Relaxed structures: HfZr2O6

In HfZr2O6, every O atom was replaced by S or Se. Each began in the structure of HfZr2O6, and the atoms and the lattice relaxed within its symmetry.

HfZr2Se6 (P-3m1), unstable to distortion according to a learned potential, relaxed in r2SCAN (VASP):
{"group": "P-3m1", "cell": {"a": 4.502, "c": 12.068}, "sites": [["Hf", "1a", 0, 0, 0], ["Se", "2c", 0, 0, 0.2412], ["Se", "2d", "1/3", "2/3", 0.0862], ["Se", "2d", "1/3", "2/3", 0.578], ["Zr", "2d", "1/3", "2/3", 0.3316]]}
